Dy9Nb4Ni (P63/mmc)

The starting structure is that of Hf9Mo4Co (P63/mmc), with Hf replaced by Dy, Co replaced by Ni, and Mo replaced by Nb.

VASP relaxed the atoms and the lattice in PBE, with PBE PAW potentials (Ni_pv, Nb_pv, Dy_3), a 520 eV cutoff, Gaussian smearing of 0.1 eV and 3×3×3 k-points along the computed cell's own vectors. The spins are collinear and spin–orbit coupling is left out, so no moment has an orbital part. An atom's moment is the part within a sphere round it, so the atoms' moments needn't add up to the cell's.

Computing times, on virtual CPUs of a shared Intel Xeon server
Method | k-points | Work | Runs | Total CPU time
PBE (VASP) | 3×3×3 | 1 cell of 28 atoms, relaxed | 4 | 3.7 h
A total includes any relaxation, mostly from another method's geometry, and further runs for band edges, spin states, other properties or references, whose cells and meshes can differ.

The 4f electrons of Dy are frozen in the core, as in Dy³⁺, so no computed moment includes theirs. By Hund's rules the free ion has 10 μB, from spin and orbit together, and a crystal's field can lower that. The PBE formation energy is against the pure elements, each relaxed by the same method, and has no fitted corrections. In a test on known compounds, such values lay typically 0.05 eV per atom from measured enthalpies, and over 0.18 in one case of ten.

The crystal is hexagonal, P63/mmc (No. 194), with a = 9.511 Å, c = 9.196 Å. These and the sites are of the conventional cell, and the computed one has 28 atoms.

Element | Site | Position | Spin moment in PBE, without the 4f electrons of Dy (μB)
Ni | 2c | 1/3, 2/3, 1/4 | 0.00
Nb | 2a | 0, 0, 0 | 0.00
Nb | 6h | 0.2018, 0.1009, 1/4 | 0.00
Dy | 12k | 0.2033, 0.4067, 0.0622 | 0.00
Dy | 6h | 0.5437, 0.0875, 1/4 | 0.00

Net spin moment of the 28-atom cell, without the 4f electrons of Dy: PBE gives 0.01 μB
Formation energy: PBE gives 0.056 eV/atom
Volume: PBE gives 25.73 Å³ per atom

In PBE the state given has no atom with a moment of 0.1 μB or more, and no gap or one of under 0.1 eV. Its spins started with sizes of 1.5 μB on Ni. The crystal was first relaxed from a start with parallel spins, and one other pattern of signs was then tried at that geometry. That ended with much the same moments as the first. An order that wasn't tried may lie lower. The relaxation kept the symmetry of the atoms and their starting spins. Any distortions of under 0.02 Å were then averaged out.

As the formation energy is positive, the crystal is unstable against its elements in this method.